Computed properties of Sr3Cr2O5Br2 (I4/mmm)

This crystal was modelled from Sr3Fe2O5Br2 (I4/mmm) by replacing Fe by Ru, then replacing Ru by Cr.

We optimised the atoms and lattice with plane-wave PBEsol in VASP, keeping the symmetry. For comparison we relaxed it with the machine-learned potential MACE-MPA-0.

Computing times, on virtual CPUs of a shared server
Method | k-points | One run
PBEsol (VASP) | 8×8×8 | 3.3 min on 12 CPUs
MACE-MPA-0 | n/a | under 1 s on 1 CPU
One run is the wall time to compute the 12-atom cell from scratch, at fixed geometry with those k-points, plus any analysis of its bands, orbitals and charges, which differs between methods.

The density of states is a broadened average over interpolated bands, and can be 20% or more from the value at the Fermi level itself. PBEsol often misses the gap of magnetic compounds like this one. The formation energy's elemental references include the Br2 molecule. The spins were started parallel, and another order may lie lower.

Method | Formation energy (eV/atom) | Spin moment per atom (μB) | Volume per atom (Å³) | Density of states within 0.4 eV of E_F (states/eV per atom)
PBEsol | −2.388 | 0.50 | 16.26 | 0.28
MACE-MPA-0 | n/a | n/a | 17.94 | n/a

It has no band gap in PBEsol, and the states at the Fermi level are mainly Cr d.

At 0 K, MACE-MPA-0 finds almost no stiffness against one strain.

The crystal is tetragonal (I4/mmm). Its primitive cell in fractional coordinates:
a, b, c = 3.915, 3.915, 13.024 Å; α, β, γ = 98.64°, 81.36°, 90°
O 0.5821 0.9179 0.8359
O 0.4179 0.0821 0.1641
O 0.9179 0.5821 0.1641
O 0.5 0.5 0
O 0.0821 0.4179 0.8359
Cr 0.4268 0.5732 0.1464
Cr 0.5732 0.4268 0.8536
Br 0.3026 0.6974 0.3948
Br 0.6974 0.3026 0.6052
Sr 0.8566 0.1434 0.2868
Sr 0.1434 0.8566 0.7132
Sr 0 0 0